Relaxed structures from a DFT study of interstitial Cu in TiO2 (I41/amd)

They can include metastable forms and reference structures, such as a clean host or a free molecule. Learned potentials proposed many of the starting structures, and made any amorphous part.

A periodic cell (CuO48Ti24, charge +1), relaxed in r2SCAN:
73
Lattice="0 0 9.58 -7.5551 7.5551 0 -9.4438 -1.8888 4.79" pbc="T T T"
Ti -3.756 2.853 1.182
Ti -7.487 6.679 1.183
O -5.65 2.815 1.59
O -9.45 6.682 1.584
O -7.548 2.829 3.162
O -3.77 2.835 3.171
O -11.337 6.593 3.162
O -7.551 6.585 3.159
Ti -5.676 -0.95 3.589
Ti -9.439 2.813 3.584
Ti -5.657 2.824 3.587
Ti -9.448 6.618 3.583
O -9.446 0.938 3.986
O -5.661 0.939 3.986
O -1.877 0.938 3.987
O -13.218 4.718 3.986
O -9.438 4.716 3.99
O -5.662 4.712 3.987
O -9.414 -0.929 5.565
O -5.671 -0.944 5.568
O -13.23 2.835 5.568
O -9.45 2.831 5.568
O -5.676 2.827 5.566
O -9.454 6.607 5.568
Ti -5.664 0.939 5.973
Ti -1.898 0.917 5.977
Ti -9.432 0.963 5.978
Ti -13.203 4.728 5.965
Ti -9.447 4.716 5.974
Ti -5.688 4.707 5.965
O -11.328 0.934 6.378
O -3.783 0.939 6.38
O -7.554 0.953 6.382
O -15.095 4.749 6.379
O -11.336 4.727 6.377
O -7.557 4.724 6.377
O -9.442 4.712 7.948
O -9.439 0.932 7.962
O -5.664 0.935 7.96
O -1.889 0.932 7.962
O -13.221 4.704 7.958
O -5.665 4.715 7.962
Ti -11.328 0.935 8.359
Ti -7.553 0.934 8.357
Ti -3.779 0.944 8.358
Ti -15.111 4.713 8.376
Ti -11.35 4.716 8.358
Ti -7.537 4.714 8.359
O -7.56 -0.958 8.775
O -11.312 2.824 8.786
O -7.558 2.822 8.784
O -3.761 2.833 8.774
O -11.324 6.607 8.787
O -7.566 6.606 8.787
O -11.373 0.924 10.355
O -7.538 0.922 10.356
O -3.811 0.962 10.354
O -15.111 4.714 10.36
O -11.407 4.719 10.366
O -7.5 4.717 10.366
Cu -9.461 4.735 10.712
Ti -7.579 -0.974 10.763
Ti -11.405 2.757 10.765
Ti -7.485 2.752 10.764
Ti -11.408 6.681 10.764
O -9.453 -0.933 11.167
O -5.689 -0.921 11.174
O -13.242 2.808 11.17
O -9.446 2.767 11.165
O -11.335 2.838 12.741
O -7.561 -0.968 12.751
Ti -9.448 -0.948 13.15
Ti -13.222 2.827 13.166

A periodic cell (CuO48Ti24, charge +3), relaxed in r2SCAN:
73
Lattice="0 0 9.58 -7.5551 7.5551 0 -9.4438 -1.8888 4.79" pbc="T T T"
Ti -3.73 2.889 1.195
Ti -7.437 6.736 1.196
O -9.452 6.52 1.457
O -5.633 2.854 1.59
O -7.573 2.771 3.147
O -11.314 6.673 3.147
O -7.582 6.669 3.146
O -3.777 2.846 3.184
Ti -5.676 -0.936 3.605
Ti -9.436 2.798 3.637
Ti -5.659 2.825 3.603
Ti -9.457 6.634 3.64
O -9.455 0.93 3.993
O -5.663 0.943 3.996
O -1.882 0.954 3.994
O -13.162 4.727 3.993
O -9.44 4.721 3.968
O -5.716 4.716 3.991
O -9.455 -0.912 5.595
O -5.678 -0.941 5.577
O -9.447 2.845 5.561
O -5.672 2.835 5.575
O -13.204 2.851 5.564
O -9.461 6.6 5.564
Ti -5.668 0.945 5.985
Ti -1.906 0.922 6.002
Ti -9.428 0.966 6.007
Ti -13.2 4.742 5.963
Ti -9.444 4.719 5.992
Ti -5.687 4.705 5.959
O -11.32 0.97 6.402
O -7.557 0.957 6.393
O -3.781 0.953 6.393
O -15.083 4.697 6.375
O -11.328 4.734 6.408
O -7.565 4.726 6.407
O -5.665 0.941 7.97
O -1.892 0.88 7.977
O -9.439 0.992 7.977
O -13.236 4.722 7.982
O -9.442 4.718 7.995
O -5.65 4.723 7.977
Ti -11.37 4.732 8.333
Ti -7.517 4.714 8.332
Ti -11.332 0.95 8.368
Ti -7.545 0.937 8.365
Ti -3.78 0.959 8.361
Ti -15.125 4.72 8.39
O -7.565 -0.946 8.781
O -3.759 2.835 8.779
O -11.385 2.855 8.82
O -7.494 2.851 8.818
O -11.397 6.593 8.819
O -7.509 6.587 8.823
O -11.328 0.916 10.386
O -7.575 0.91 10.377
O -3.761 0.987 10.379
O -15.148 4.711 10.355
O -11.243 4.728 10.501
O -7.639 4.721 10.504
Ti -7.607 -0.993 10.772
Ti -11.457 2.713 10.769
Ti -7.424 2.699 10.774
Cu -9.447 4.725 10.769
Ti -11.473 6.754 10.771
O -9.443 2.919 11.037
O -9.462 -0.952 11.191
O -5.706 -0.963 11.169
O -13.254 2.869 11.163
O -11.307 2.784 12.722
O -7.555 -0.963 12.764
Ti -9.446 -0.957 13.156
Ti -13.21 2.837 13.179

A periodic cell (CuO48Ti24, charge +2, atomic moments summing to 0.9 μB), relaxed in r2SCAN:
73
Lattice="0 0 9.58 -7.5551 7.5551 0 -9.4438 -1.8888 4.79" pbc="T T T"
Ti -3.741 2.869 1.182
Ti -7.459 6.707 1.185
O -9.449 6.591 1.527
O -5.64 2.829 1.584
O -7.557 2.795 3.15
O -7.563 6.624 3.149
O -3.772 2.837 3.171
O -11.329 6.632 3.15
Ti -5.677 -0.946 3.593
Ti -9.437 2.802 3.598
Ti -5.657 2.821 3.59
Ti -9.453 6.629 3.599
O -9.451 0.935 3.983
O -5.661 0.938 3.986
O -1.879 0.939 3.981
O -13.19 4.719 3.984
O -9.439 4.714 3.971
O -5.688 4.711 3.983
O -9.433 -0.922 5.573
O -5.672 -0.945 5.566
O -13.218 2.841 5.562
O -9.447 2.837 5.557
O -5.678 2.828 5.565
O -9.457 6.599 5.556
Ti -5.667 0.939 5.973
Ti -1.903 0.913 5.984
Ti -9.43 0.966 5.986
Ti -13.198 4.732 5.959
Ti -9.444 4.715 5.976
Ti -5.691 4.702 5.957
O -11.324 0.95 6.383
O -3.783 0.942 6.381
O -7.555 0.953 6.381
O -15.086 4.727 6.373
O -11.329 4.728 6.39
O -7.563 4.723 6.389
O -5.665 0.934 7.96
O -1.891 0.903 7.962
O -9.439 0.959 7.963
O -13.225 4.709 7.967
O -9.441 4.712 7.976
O -5.66 4.717 7.964
Ti -11.362 4.722 8.344
Ti -7.523 4.712 8.346
Ti -11.33 0.941 8.357
Ti -7.549 0.932 8.355
Ti -3.781 0.947 8.354
Ti -15.118 4.713 8.378
O -7.563 -0.956 8.773
O -11.349 2.833 8.795
O -7.524 2.83 8.793
O -3.76 2.832 8.772
O -11.361 6.601 8.795
O -7.536 6.598 8.798
O -11.353 0.914 10.363
O -7.555 0.913 10.361
O -3.787 0.971 10.362
O -15.128 4.709 10.353
O -11.323 4.72 10.416
O -7.568 4.718 10.415
Cu -9.451 4.723 10.738
Ti -7.595 -0.987 10.761
Ti -11.433 2.729 10.761
Ti -7.452 2.722 10.762
Ti -11.444 6.716 10.763
O -9.445 2.844 11.108
O -9.458 -0.944 11.172
O -5.699 -0.942 11.165
O -13.25 2.829 11.162
O -11.324 2.806 12.727
O -7.559 -0.968 12.752
Ti -9.447 -0.955 13.148
Ti -13.215 2.829 13.167

A periodic cell (CuO48Ti24, charge +1), relaxed in r2SCAN:
73
Lattice="0 0 9.58 -7.5551 7.5551 0 -9.4438 -1.8888 4.79" pbc="T T T"
Ti -3.809 2.851 1.208
Ti -7.601 6.631 1.194
O -5.694 2.877 1.61
O -9.47 6.652 1.605
O -7.583 2.861 3.188
O -3.806 2.859 3.188
O -11.358 6.635 3.192
O -7.579 6.643 3.184
Ti -5.706 -0.907 3.594
Ti -9.469 2.856 3.583
Ti -5.695 2.879 3.584
Ti -9.455 6.638 3.586
O -9.475 0.971 3.999
O -5.693 0.987 4.009
O -1.923 0.981 4.01
O -9.468 4.748 4.005
O -13.238 4.751 4.01
O -5.678 4.763 4.004
O -9.47 -0.92 5.586
O -5.743 -0.913 5.58
O -9.458 2.846 5.579
O -13.271 2.851 5.585
O -5.71 2.881 5.584
O -9.394 6.64 5.581
Ti -9.491 0.952 5.983
Ti -5.769 1.049 5.983
Ti -1.842 1.042 5.984
Ti -13.319 4.693 5.986
Ti -9.392 4.683 5.982
Ti -5.667 4.775 5.993
Cu -11.331 6.656 6.24
O -11.362 0.987 6.394
O -7.597 1 6.393
O -3.8 1.047 6.386
O -15.151 4.737 6.396
O -11.356 4.701 6.385
O -7.562 4.728 6.399
O -9.474 0.958 7.973
O -5.698 0.968 7.967
O -1.916 0.958 7.968
O -13.25 4.76 7.969
O -9.468 4.752 7.967
O -5.69 4.763 7.979
Ti -11.36 0.975 8.374
Ti -7.586 0.977 8.397
Ti -3.807 1.004 8.401
Ti -11.358 4.724 8.402
Ti -15.137 4.76 8.395
Ti -7.579 4.75 8.397
O -7.571 -0.908 8.795
O -11.358 2.86 8.794
O -7.574 2.865 8.794
O -3.797 2.872 8.798
O -11.354 6.644 8.804
O -7.58 6.641 8.792
O -11.333 0.992 10.372
O -7.578 0.979 10.373
O -3.816 0.978 10.38
O -11.363 4.749 10.377
O -7.596 4.75 10.374
O -15.151 4.757 10.378
Ti -7.557 -0.904 10.781
Ti -11.345 2.879 10.791
Ti -7.579 2.863 10.782
Ti -11.359 6.643 10.784
O -9.45 -0.873 11.19
O -5.69 -0.905 11.187
O -13.242 2.862 11.185
O -9.465 2.873 11.186
O -7.583 -0.927 12.767
O -11.359 2.859 12.767
Ti -9.473 -0.918 13.183
Ti -13.249 2.868 13.168

A periodic cell (CuO96Ti48, charge +1), relaxed in r2SCAN:
145
Lattice="0 -7.5551 9.58 0 7.5551 9.58 -11.3326 -7.5551 0" pbc="T T T"
O -3.855 -2.833 0.802
Ti -11.262 -8.429 1.199
Ti -7.581 -4.727 1.193
O -5.688 -4.751 1.605
O -1.89 -0.867 1.598
O -11.329 -8.505 3.174
O -7.563 -4.722 3.187
O -3.783 -4.719 3.176
O -3.781 -0.953 3.176
Ti -9.433 -8.496 3.604
Ti -9.45 -4.719 3.599
Ti -5.68 -4.722 3.606
Ti -5.68 -0.944 3.606
Ti -1.89 -0.928 3.609
O -9.447 -6.609 4
O -5.662 -6.61 4
O -5.672 -2.833 3.998
O -1.887 -2.836 3.995
O -1.886 0.947 4.002
O -9.443 -8.496 5.581
O -9.443 -4.718 5.582
O -5.67 -4.724 5.583
O -1.89 -4.73 5.58
O -5.67 -0.943 5.583
O -1.89 -0.942 5.58
O -1.89 2.833 5.583
Ti -9.444 -10.385 5.984
Ti -9.44 -6.604 5.986
Ti -5.67 -6.615 5.987
Ti -9.434 -2.83 5.983
Ti -5.666 -2.834 5.986
Ti -1.889 -2.837 5.98
Ti -1.888 0.949 5.99
O -7.555 -6.611 6.394
O -3.778 -6.611 6.392
O -11.327 -2.833 6.394
O -7.551 -2.833 6.395
O -3.777 -2.833 6.386
O -0.001 -2.832 6.384
O -3.778 0.945 6.392
O 0.001 0.945 6.392
O -9.448 -10.389 7.971
O -9.444 -6.608 7.973
O -5.665 -6.617 7.974
O -1.888 -6.615 7.974
O -9.436 -2.833 7.974
O -5.662 -2.835 7.973
O -1.888 -2.834 7.964
O -5.665 0.948 7.974
O -1.888 0.945 7.974
O -1.888 4.72 7.973
Ti -7.564 -10.392 8.383
Ti -11.331 -6.618 8.367
Ti -7.555 -6.614 8.382
Ti -3.778 -6.602 8.368
Ti -11.308 -2.833 8.362
Ti -7.545 -2.836 8.384
Ti -3.773 -2.832 8.368
Ti -0.003 -2.833 8.366
Ti -7.554 0.942 8.381
Ti -3.778 0.937 8.367
O -7.562 -8.503 8.788
O -3.772 -8.499 8.801
O -7.545 -4.724 8.787
O -3.769 -4.719 8.784
O -0.005 -4.72 8.783
O -7.545 -0.947 8.787
O -3.769 -0.946 8.785
O -0.005 -0.946 8.784
O -3.772 2.832 8.801
O -0.001 2.832 8.8
O -0.002 6.612 8.799
O -11.303 -14.147 10.368
O -7.551 -10.391 10.373
O -11.306 -6.628 10.37
O -7.558 -6.613 10.368
O -3.811 -6.592 10.368
O -11.268 -2.833 10.381
O -7.561 -2.835 10.372
O -3.776 -2.832 10.364
O -0.004 -2.833 10.363
O -7.557 0.942 10.367
O -3.808 0.928 10.369
Cu -1.898 4.733 10.725
Ti -7.581 -8.501 10.772
Ti -3.85 -8.428 10.779
Ti -11.263 -4.792 10.78
Ti -7.53 -4.726 10.77
Ti -3.773 -4.703 10.778
Ti -0.005 -4.704 10.779
Ti -3.774 -0.961 10.78
Ti -0.004 -0.963 10.78
Ti -7.53 -0.945 10.771
Ti -3.849 2.765 10.781
O -9.452 -12.268 11.186
O -9.451 -8.507 11.187
O -5.688 -8.47 11.186
O -9.425 -4.746 11.183
O -5.66 -4.714 11.185
O -1.889 -4.729 11.182
O -5.66 -0.951 11.186
O -9.425 -0.916 11.183
O -1.889 -0.938 11.183
O -1.89 2.766 11.178
O -7.562 -8.502 12.767
O -11.329 -4.719 12.756
O -7.549 -4.722 12.765
O -3.775 -4.72 12.764
O -0.004 -4.719 12.765
O -7.549 -0.947 12.765
O -3.775 -0.95 12.766
O -0.003 -0.949 12.766
Ti -9.449 -8.496 13.179
Ti -9.432 -4.718 13.184
Ti -5.662 -4.723 13.177
Ti -1.889 -4.72 13.175
Ti -1.889 -0.953 13.176
Ti -5.663 -0.945 13.178
Ti -1.889 2.81 13.188
O -9.445 -10.386 13.581
O -9.446 -6.607 13.579
O -5.662 -6.612 13.58
O -9.437 -2.83 13.576
O -5.664 -2.834 13.58
O -1.888 -2.837 13.582
O -1.888 0.936 13.582
O -9.444 -8.498 15.162
O -9.443 -4.72 15.161
O -5.669 -4.721 15.161
O -1.89 -0.951 15.163
O -5.669 -0.946 15.162
Ti -9.44 -6.611 15.566
Ti -5.67 -6.607 15.567
Ti -5.677 -2.834 15.563
Ti -1.888 -2.837 15.572
Ti -1.889 0.933 15.57
O -7.555 -6.61 15.973
O -7.559 -2.832 15.974
O -3.783 -2.833 15.975
O 0.001 0.945 15.971
O -9.444 -6.617 17.552
O -5.674 -2.837 17.554
Ti -11.33 -6.603 17.946
Ti -3.802 -2.834 17.943
O -7.563 -4.724 18.367

A periodic cell (CuO96Ti48, charge +3), relaxed in r2SCAN:
145
Lattice="0 -7.5551 9.58 0 7.5551 9.58 -11.3326 -7.5551 0" pbc="T T T"
O -3.689 -2.834 0.939
Ti -11.204 -8.371 1.196
Ti -7.614 -4.721 1.187
O -1.892 -1.039 1.452
O -5.703 -4.705 1.591
O -3.76 -4.787 3.151
O -7.559 -4.714 3.187
O -3.76 -0.877 3.152
O -0.025 -0.876 3.151
Ti -9.433 -8.491 3.611
Ti -9.45 -4.717 3.606
Ti -5.687 -4.721 3.613
Ti -1.895 -0.908 3.658
O -1.891 -2.834 3.944
O -9.444 -6.604 3.998
O -5.669 -6.611 3.997
O -5.62 -2.831 3.984
O -1.89 0.966 4.001
O -9.443 -8.496 5.569
O -9.45 -4.718 5.587
O -5.671 -4.72 5.571
O -1.889 -4.729 5.559
O -5.671 -0.943 5.571
O -1.89 -0.941 5.563
O -1.891 2.841 5.6
Ti -9.455 -10.383 5.971
Ti -9.432 -6.601 5.985
Ti -5.679 -6.614 5.985
Ti -9.398 -2.829 5.978
Ti -5.655 -2.832 5.975
Ti -1.888 -2.837 5.97
Ti -1.889 0.981 6.002
O -7.555 -6.61 6.392
O -3.777 -6.601 6.394
O -11.327 -2.832 6.412
O -7.542 -2.832 6.386
O -3.77 -2.834 6.371
O -0.008 -2.833 6.37
O -3.777 0.934 6.395
O -0.001 0.935 6.394
O -1.888 -2.835 7.941
O -9.457 -10.387 7.957
O -1.889 -6.666 7.974
O -9.443 -6.606 7.973
O -5.667 -6.614 7.973
O -9.42 -2.831 7.982
O -5.652 -2.833 7.959
O -5.667 0.947 7.973
O -1.889 0.999 7.977
O -1.89 4.721 8.023
Ti -11.289 -2.832 8.313
Ti -7.582 -10.39 8.385
Ti -11.325 -6.62 8.353
Ti -7.555 -6.612 8.386
Ti -3.784 -6.601 8.354
Ti -7.528 -2.833 8.388
Ti -3.773 -2.834 8.354
Ti -0.003 -2.833 8.351
Ti -7.555 0.944 8.384
Ti -3.784 0.932 8.355
O -7.574 -8.5 8.788
O -3.844 -8.522 8.819
O -11.267 -4.699 8.818
O -7.536 -4.722 8.788
O -3.765 -4.727 8.777
O -0.01 -4.725 8.777
O -11.269 -0.964 8.817
O -7.536 -0.944 8.788
O -3.764 -0.943 8.778
O -0.011 -0.941 8.777
O -3.844 2.853 8.818
O 0 -2.833 10.35
O -7.587 -10.388 10.366
O -7.557 -6.611 10.372
O -3.758 -6.581 10.376
O -0.025 -6.579 10.374
O -7.528 -2.832 10.367
O -3.78 -2.835 10.351
O -7.558 0.945 10.371
O -3.758 0.912 10.377
O -0.022 0.914 10.375
O -0.095 4.723 10.52
Ti -7.613 -8.5 10.766
Ti -3.916 -8.373 10.777
Ti -11.201 -4.848 10.776
Ti -7.502 -4.72 10.766
Ti -3.767 -4.686 10.781
Ti -0.014 -4.684 10.779
Ti -3.767 -0.983 10.783
Ti -0.013 -0.982 10.78
Ti -7.504 -0.943 10.766
Ti -3.915 2.706 10.776
Cu -1.892 4.72 10.774
O -1.891 2.924 11.031
O -9.462 -12.28 11.188
O -9.461 -8.495 11.188
O -5.703 -8.517 11.172
O -9.412 -4.704 11.17
O -5.652 -4.726 11.186
O -1.89 -4.697 11.189
O -9.415 -0.959 11.17
O -1.89 -0.973 11.189
O -5.654 -0.94 11.186
O -0.023 2.769 12.73
O -7.559 -8.503 12.767
O -7.557 -4.715 12.767
O -3.776 -4.704 12.764
O -0.005 -4.703 12.764
O -3.776 -0.964 12.765
O -0.005 -0.962 12.765
O -7.558 -0.947 12.766
Ti -9.451 -8.494 13.186
Ti -5.688 -8.494 13.194
Ti -9.43 -4.719 13.19
Ti -5.665 -4.721 13.183
Ti -1.889 -4.707 13.176
Ti -1.891 -0.965 13.176
Ti -5.667 -0.941 13.183
Ti -1.891 2.792 13.232
O -9.439 -10.384 13.589
O -9.444 -6.609 13.576
O -5.669 -6.606 13.578
O -9.494 -2.829 13.561
O -5.675 -2.831 13.587
O -1.889 -2.835 13.612
O -1.891 0.921 13.577
O -9.441 -4.717 15.149
O -9.449 -8.496 15.166
O -5.662 -4.72 15.165
O -1.889 -0.954 15.178
O -5.663 -0.943 15.165
Ti -9.432 -6.611 15.564
Ti -5.679 -6.603 15.566
Ti -5.715 -2.83 15.554
Ti -1.89 -2.835 15.59
Ti -1.89 0.906 15.578
O -7.555 -6.608 15.971
O -7.569 -2.831 15.963
O -3.785 -2.832 15.991
O -0.002 0.956 15.971
O -9.444 -6.614 17.551
O -5.692 -2.834 17.559
Ti -11.325 -6.6 17.931
Ti -3.825 -2.833 17.892
O -7.575 -4.722 18.368

A periodic cell (CuO96Ti48, charge +2, atomic moments summing to 0.9 μB), relaxed in r2SCAN:
145
Lattice="0 -7.5551 9.58 0 7.5551 9.58 -11.3326 -7.5551 0" pbc="T T T"
O -3.767 -2.834 0.86
Ti -11.228 -8.395 1.198
Ti -7.6 -4.724 1.192
O -1.891 -0.96 1.537
O -5.7 -4.73 1.601
O -3.777 -4.756 3.165
O -7.562 -4.716 3.188
O -3.776 -0.908 3.167
O -0.005 -0.907 3.166
Ti -9.431 -8.491 3.61
Ti -9.449 -4.715 3.602
Ti -5.685 -4.722 3.612
Ti -1.892 -0.909 3.624
O -9.443 -6.603 4
O -5.669 -6.612 4
O -5.649 -2.831 3.993
O -1.89 -2.833 3.959
O -1.889 0.96 3.997
O -9.44 -8.497 5.577
O -9.449 -4.718 5.585
O -5.673 -4.719 5.578
O -1.89 -4.725 5.563
O -5.673 -0.943 5.578
O -1.891 -0.942 5.565
O -1.891 2.837 5.592
Ti -9.447 -10.384 5.98
Ti -9.436 -6.604 5.986
Ti -5.676 -6.611 5.987
Ti -9.421 -2.829 5.981
Ti -5.665 -2.831 5.983
Ti -1.889 -2.836 5.968
Ti -1.889 0.961 5.994
O -7.556 -6.609 6.394
O -3.778 -6.602 6.393
O -11.33 -2.831 6.41
O -7.551 -2.831 6.392
O -3.775 -2.832 6.377
O -0.004 -2.832 6.376
O -3.778 0.938 6.393
O -0.001 0.939 6.391
O -1.889 -2.835 7.948
O -9.455 -10.388 7.965
O -9.443 -6.609 7.972
O -5.667 -6.613 7.974
O -1.889 -6.637 7.972
O -9.427 -2.831 7.981
O -5.655 -2.834 7.968
O -5.668 0.945 7.973
O -1.889 0.969 7.973
O -1.89 4.721 8.013
Ti -11.294 -2.832 8.348
Ti -7.579 -10.39 8.384
Ti -11.328 -6.621 8.358
Ti -7.555 -6.613 8.384
Ti -3.782 -6.6 8.361
Ti -7.532 -2.834 8.385
Ti -3.771 -2.833 8.36
Ti -0.006 -2.833 8.357
Ti -7.555 0.943 8.383
Ti -3.783 0.934 8.361
O -7.572 -8.501 8.789
O -3.813 -8.505 8.809
O -11.299 -4.717 8.806
O -7.539 -4.722 8.789
O -3.766 -4.722 8.78
O -0.009 -4.721 8.78
O -11.3 -0.948 8.807
O -7.539 -0.945 8.789
O -3.766 -0.946 8.781
O -0.01 -0.945 8.78
O -3.812 2.837 8.807
O -11.328 -14.137 10.37
O -7.571 -10.39 10.369
O -11.328 -6.639 10.37
O -7.556 -6.612 10.371
O -3.786 -6.583 10.373
O -7.544 -2.833 10.37
O -3.775 -2.833 10.358
O -0.005 -2.833 10.357
O -7.557 0.944 10.37
O -3.787 0.916 10.372
O -0.016 4.723 10.438
Ti -7.6 -8.502 10.771
Ti -3.888 -8.398 10.779
Ti -11.225 -4.825 10.776
Ti -7.513 -4.723 10.771
Ti -3.769 -4.692 10.778
Ti -0.011 -4.691 10.777
Ti -3.77 -0.974 10.78
Ti -0.01 -0.975 10.778
Ti -7.514 -0.944 10.771
Ti -3.889 2.731 10.778
Cu -1.892 4.721 10.771
O -1.891 2.847 11.115
O -9.459 -12.27 11.187
O -9.458 -8.504 11.187
O -5.699 -8.492 11.181
O -9.414 -4.729 11.179
O -5.655 -4.715 11.186
O -1.89 -4.71 11.186
O -1.89 -0.957 11.187
O -9.415 -0.934 11.18
O -5.655 -0.95 11.186
O -0.005 2.8 12.744
O -7.562 -8.502 12.768
O -7.552 -4.716 12.767
O -3.776 -4.708 12.764
O -0.005 -4.707 12.764
O -3.776 -0.959 12.765
O -0.004 -0.958 12.764
O -7.553 -0.947 12.767
Ti -9.45 -8.497 13.182
Ti -5.686 -8.494 13.192
Ti -9.43 -4.719 13.189
Ti -5.665 -4.718 13.18
Ti -1.889 -4.707 13.178
Ti -1.89 -0.962 13.178
Ti -5.666 -0.944 13.18
Ti -1.891 2.797 13.201
O -9.445 -10.384 13.586
O -9.443 -6.61 13.579
O -5.669 -6.605 13.581
O -9.462 -2.829 13.571
O -5.667 -2.831 13.585
O -1.889 -2.834 13.601
O -1.89 0.928 13.576
O -9.449 -8.495 15.165
O -9.44 -4.717 15.156
O -5.664 -4.72 15.164
O -5.665 -0.943 15.164
O -1.891 -0.949 15.172
Ti -9.437 -6.608 15.565
Ti -5.676 -6.605 15.568
Ti -5.692 -2.831 15.56
Ti -1.891 -2.834 15.588
Ti -1.89 0.927 15.572
O -7.556 -6.608 15.973
O -7.561 -2.831 15.971
O -3.783 -2.831 15.991
O -0.002 0.954 15.97
O -9.444 -6.612 17.552
O -5.685 -2.835 17.56
Ti -11.328 -6.6 17.937
Ti -3.82 -2.832 17.929
O -7.573 -4.723 18.369

A periodic cell (CuO48Ti24, charge +3), relaxed in HSE06:
73
Lattice="0 0 9.58 -7.5551 7.5551 0 -9.4438 -1.8888 4.79" pbc="T T T"
Ti -3.733 2.881 1.195
Ti -7.433 6.736 1.196
O -9.448 6.501 1.459
O -5.638 2.848 1.602
O -7.578 2.767 3.138
O -11.312 6.673 3.138
O -7.582 6.667 3.136
O -3.78 2.843 3.172
Ti -5.678 -0.935 3.607
Ti -9.438 2.798 3.643
Ti -5.66 2.826 3.606
Ti -9.457 6.641 3.645
O -9.45 0.933 4.006
O -5.662 0.945 4.009
O -1.881 0.958 4.007
O -13.172 4.726 4.006
O -9.439 4.723 3.981
O -5.705 4.719 4.005
O -9.446 2.844 5.55
O -9.45 -0.918 5.585
O -5.677 -0.943 5.565
O -13.209 2.845 5.556
O -5.673 2.835 5.564
O -9.459 6.602 5.551
Ti -5.667 0.945 5.986
Ti -1.906 0.928 6.003
Ti -9.427 0.96 6.008
Ti -13.206 4.74 5.961
Ti -9.442 4.72 5.991
Ti -5.681 4.703 5.959
O -11.323 0.966 6.411
O -7.557 0.956 6.403
O -3.779 0.951 6.403
O -15.087 4.71 6.386
O -11.329 4.734 6.419
O -7.563 4.725 6.419
O -5.667 0.94 7.957
O -1.892 0.893 7.963
O -9.442 0.983 7.963
O -13.237 4.72 7.966
O -9.444 4.717 7.981
O -5.653 4.721 7.964
Ti -11.374 4.733 8.325
Ti -7.517 4.715 8.325
Ti -7.549 0.937 8.361
Ti -11.335 0.953 8.363
Ti -3.783 0.959 8.358
Ti -15.124 4.724 8.394
O -7.564 -0.943 8.793
O -3.761 2.833 8.792
O -11.387 2.857 8.83
O -7.489 2.855 8.828
O -11.396 6.59 8.829
O -7.5 6.589 8.831
O -15.141 4.713 10.346
O -11.335 0.921 10.374
O -7.569 0.916 10.364
O -3.772 0.977 10.366
O -11.224 4.725 10.502
O -7.669 4.721 10.502
Ti -7.601 -0.991 10.772
Ti -11.457 2.711 10.77
Ti -7.421 2.697 10.774
Cu -9.446 4.724 10.769
Ti -11.471 6.751 10.772
O -9.444 2.947 11.041
O -5.699 -0.951 11.181
O -9.457 -0.949 11.201
O -13.248 2.855 11.174
O -11.309 2.776 12.714
O -7.555 -0.962 12.752
Ti -9.445 -0.953 13.152
Ti -13.211 2.835 13.184

A periodic cell (CuO48Ti24, charge +2, net moment 1 μB), relaxed in HSE06:
73
Lattice="0 0 9.58 -7.5551 7.5551 0 -9.4438 -1.8888 4.79" pbc="T T T"
Ti -3.742 2.865 1.183
Ti -7.452 6.711 1.184
O -9.446 6.584 1.537
O -5.643 2.827 1.597
O -7.558 2.788 3.141
O -11.331 6.637 3.14
O -7.56 6.629 3.139
O -3.774 2.832 3.16
Ti -5.679 -0.944 3.594
Ti -9.439 2.797 3.6
Ti -5.658 2.823 3.593
Ti -9.453 6.637 3.601
O -9.448 0.936 3.994
O -5.661 0.939 3.999
O -1.878 0.942 3.992
O -13.194 4.719 3.998
O -9.439 4.716 3.977
O -5.683 4.713 3.998
O -9.447 2.836 5.544
O -9.456 6.6 5.543
O -9.433 -0.925 5.562
O -5.673 -0.947 5.555
O -13.22 2.837 5.553
O -5.676 2.828 5.555
Ti -5.666 0.939 5.973
Ti -1.902 0.915 5.985
Ti -9.429 0.962 5.986
Ti -13.2 4.731 5.959
Ti -9.442 4.715 5.976
Ti -5.688 4.701 5.957
O -3.781 0.943 6.39
O -11.326 0.951 6.392
O -7.556 0.951 6.391
O -15.088 4.731 6.384
O -11.329 4.728 6.403
O -7.562 4.721 6.402
O -5.666 0.933 7.946
O -1.892 0.909 7.947
O -9.442 0.955 7.948
O -13.226 4.709 7.954
O -9.444 4.711 7.97
O -5.662 4.716 7.953
Ti -11.369 4.724 8.343
Ti -7.52 4.712 8.344
Ti -11.332 0.944 8.353
Ti -7.552 0.932 8.352
Ti -3.783 0.949 8.35
Ti -15.118 4.716 8.382
O -7.56 -0.953 8.785
O -11.355 2.831 8.805
O -7.516 2.83 8.804
O -3.764 2.831 8.784
O -11.365 6.603 8.804
O -7.526 6.602 8.807
O -7.553 0.916 10.348
O -3.791 0.966 10.349
O -15.127 4.71 10.343
O -11.355 0.916 10.351
O -11.314 4.718 10.405
O -7.581 4.717 10.404
Cu -9.447 4.719 10.747
Ti -7.592 -0.986 10.761
Ti -11.438 2.723 10.761
Ti -7.445 2.716 10.763
Ti -11.447 6.72 10.762
O -9.445 2.854 11.119
O -9.454 -0.946 11.181
O -5.694 -0.938 11.176
O -13.247 2.824 11.173
O -7.559 -0.965 12.74
O -11.329 2.797 12.717
Ti -9.447 -0.953 13.144
Ti -13.216 2.829 13.171
